Relaxed structures: Sr2Rh3PtGa4

In Sr2Rh3PtGa4, one Ga atom in 16 (site 2 of 3) was replaced by Zn or Sn. All runs used one cell of 40 atoms, in which the atoms and the lattice relaxed.

Sr2Rh3PtGa4 (P-4m2), relaxed in r2SCAN:
{"group": "P-4m2", "cell": {"a": 4.317, "c": 10.235}, "sites": [["Ga", "1c", 0.5, 0.5, 0.5], ["Ga", "1d", 0, 0, 0.5], ["Ga", "2g", 0, 0.5, 0.1273], ["Pt", "1b", 0.5, 0.5, 0], ["Rh", "1a", 0, 0, 0], ["Rh", "2g", 0, 0.5, 0.3759], ["Sr", "2g", 0, 0.5, 0.7545]]}

Sr2Rh3PtGa4 (P-4m2), relaxed in HSE06:
{"group": "P-4m2", "cell": {"a": 4.327, "c": 10.214}, "sites": [["Ga", "1c", 0.5, 0.5, 0.5], ["Ga", "1d", 0, 0, 0.5], ["Ga", "2g", 0, 0.5, 0.1266], ["Pt", "1b", 0.5, 0.5, 0], ["Rh", "1a", 0, 0, 0], ["Rh", "2g", 0, 0.5, 0.3763], ["Sr", "2g", 0, 0.5, 0.7555]]}

Sr2Rh3PtGa4 (P-4m2), relaxed in HISS:
{"group": "P-4m2", "cell": {"a": 4.322, "c": 10.14}, "sites": [["Ga", "1c", 0.5, 0.5, 0.5], ["Ga", "1d", 0, 0, 0.5], ["Ga", "2g", 0, 0.5, 0.1257], ["Pt", "1b", 0.5, 0.5, 0], ["Rh", "1a", 0, 0, 0], ["Rh", "2g", 0, 0.5, 0.3771], ["Sr", "2g", 0, 0.5, 0.7562]]}

Zn substituting for Ga (site 2 of 3) in Sr2Rh3PtGa4 (P-4m2), 1 in 16, relaxed in r2SCAN:
{"group": "I-4m2", "cell": {"a": 8.644, "c": 20.405}, "sites": [["Ga", "2b", 0, 0, 0.5], ["Ga", "4f", 0, 0.5, 0.5008], ["Ga", "8g", 0.2478, 0.2478, 0], ["Ga", "8i", 0, 0.2501, 0.314], ["Ga", "8i", 0, 0.2503, 0.8135], ["Pt", "8h", 0.2497, 0.2503, 0.25], ["Rh", "2c", 0, 0.5, 0.25], ["Rh", "2d", 0, 0.5, 0.75], ["Rh", "4e", 0, 0, 0.2501], ["Rh", "8i", 0, 0.2504, 0.4388], ["Rh", "8i", 0, 0.2528, 0.9374], ["Sr", "8i", 0, 0.2492, 0.1269], ["Sr", "8i", 0, 0.2505, 0.6271], ["Zn", "2a", 0, 0, 0]]}

Zn substituting for Ga (site 2 of 3) in Sr2Rh3PtGa4 (P-4m2), 1 in 16, relaxed in PBEsol:
{"group": "I-4m2", "cell": {"a": 8.561, "c": 20.394}, "sites": [["Ga", "2b", 0, 0, 0.5], ["Ga", "4f", 0, 0.5, 0.5008], ["Ga", "8g", 0.2479, 0.2479, 0], ["Ga", "8i", 0, 0.2501, 0.3148], ["Ga", "8i", 0, 0.2503, 0.8141], ["Pt", "8h", 0.2496, 0.2504, 0.25], ["Rh", "2c", 0, 0.5, 0.25], ["Rh", "2d", 0, 0.5, 0.75], ["Rh", "4e", 0, 0, 0.2502], ["Rh", "8i", 0, 0.2505, 0.4382], ["Rh", "8i", 0, 0.2525, 0.9368], ["Sr", "8i", 0, 0.2491, 0.1268], ["Sr", "8i", 0, 0.2506, 0.627], ["Zn", "2a", 0, 0, 0]]}

Zn substituting for Ga (site 2 of 3) in Sr2Rh3PtGa4 (P-4m2), 1 in 16, relaxed in HSE06:
{"group": "I-4m2", "cell": {"a": 8.668, "c": 20.36}, "sites": [["Ga", "2b", 0, 0, 0.5], ["Ga", "4f", 0, 0.5, 0.5007], ["Ga", "8g", 0.2475, 0.2475, 0], ["Ga", "8i", 0, 0.2502, 0.3138], ["Ga", "8i", 0, 0.2503, 0.813], ["Pt", "8h", 0.2496, 0.2504, 0.25], ["Rh", "2c", 0, 0.5, 0.25], ["Rh", "2d", 0, 0.5, 0.75], ["Rh", "4e", 0, 0, 0.2503], ["Rh", "8i", 0, 0.2502, 0.4393], ["Rh", "8i", 0, 0.2543, 0.9374], ["Sr", "8i", 0, 0.249, 0.1275], ["Sr", "8i", 0, 0.2505, 0.6276], ["Zn", "2a", 0, 0, 0]]}

Sn substituting for Ga (site 2 of 3) in Sr2Rh3PtGa4 (P-4m2), 1 in 16, relaxed in r2SCAN:
{"group": "I-4m2", "cell": {"a": 8.648, "c": 20.599}, "sites": [["Ga", "2b", 0, 0, 0.5], ["Ga", "4f", 0, 0.5, 0.0024], ["Ga", "8g", 0.2499, 0.2499, 0.5], ["Ga", "8i", 0, 0.2506, 0.8125], ["Ga", "8i", 0, 0.2507, 0.3137], ["Pt", "8h", 0.2495, 0.2505, 0.25], ["Rh", "2c", 0, 0.5, 0.25], ["Rh", "2d", 0, 0.5, 0.75], ["Rh", "4e", 0, 0, 0.2507], ["Rh", "8i", 0, 0.2488, 0.4375], ["Rh", "8i", 0, 0.2629, 0.9356], ["Sn", "2a", 0, 0, 0], ["Sr", "8i", 0, 0.248, 0.6279], ["Sr", "8i", 0, 0.2498, 0.1283]]}

Sn substituting for Ga (site 2 of 3) in Sr2Rh3PtGa4 (P-4m2), 1 in 16, relaxed in PBEsol:
{"group": "I-4m2", "cell": {"a": 8.564, "c": 20.587}, "sites": [["Ga", "2b", 0, 0, 0.5], ["Ga", "4f", 0, 0.5, 0.0029], ["Ga", "8g", 0.2494, 0.2494, 0.5], ["Ga", "8i", 0, 0.2504, 0.8133], ["Ga", "8i", 0, 0.2506, 0.3143], ["Pt", "8h", 0.2496, 0.2504, 0.25], ["Rh", "2c", 0, 0.5, 0.25], ["Rh", "2d", 0, 0.5, 0.75], ["Rh", "4e", 0, 0, 0.2506], ["Rh", "8i", 0, 0.2486, 0.4367], ["Rh", "8i", 0, 0.263, 0.9353], ["Sn", "2a", 0, 0, 0], ["Sr", "8i", 0, 0.2481, 0.6279], ["Sr", "8i", 0, 0.2498, 0.1283]]}

Sn substituting for Ga (site 2 of 3) in Sr2Rh3PtGa4 (P-4m2), 1 in 16, relaxed in HSE06:
{"group": "I-4m2", "cell": {"a": 8.668, "c": 20.536}, "sites": [["Ga", "2b", 0, 0, 0.5], ["Ga", "4f", 0, 0.5, 0.003], ["Ga", "8g", 0.2491, 0.2491, 0], ["Ga", "8i", 0, 0.2506, 0.812], ["Ga", "8i", 0, 0.251, 0.3137], ["Pt", "8h", 0.2493, 0.2507, 0.25], ["Rh", "2c", 0, 0.5, 0.25], ["Rh", "2d", 0, 0.5, 0.75], ["Rh", "4e", 0, 0, 0.2509], ["Rh", "8i", 0, 0.2485, 0.4381], ["Rh", "8i", 0, 0.2639, 0.9358], ["Sn", "2a", 0, 0, 0], ["Sr", "8i", 0, 0.2481, 0.6285], ["Sr", "8i", 0, 0.2488, 0.1286]]}

Sn substituting for Ga (site 2 of 3) in Sr2Rh3PtGa4 (P-4m2), 1 in 16, relaxed in HISS:
{"group": "I-4m2", "cell": {"a": 8.659, "c": 20.38}, "sites": [["Ga", "2b", 0, 0, 0.5], ["Ga", "4f", 0, 0.5, 0.0036], ["Ga", "8g", 0.2481, 0.2481, 0], ["Ga", "8i", 0, 0.2505, 0.8114], ["Ga", "8i", 0, 0.2512, 0.3134], ["Pt", "8h", 0.2492, 0.2508, 0.25], ["Rh", "2c", 0, 0.5, 0.25], ["Rh", "2d", 0, 0.5, 0.75], ["Rh", "4e", 0, 0, 0.2511], ["Rh", "8i", 0, 0.248, 0.4389], ["Rh", "8i", 0, 0.2652, 0.936], ["Sn", "2a", 0, 0, 0], ["Sr", "8i", 0, 0.248, 0.6288], ["Sr", "8i", 0, 0.2483, 0.1289]]}
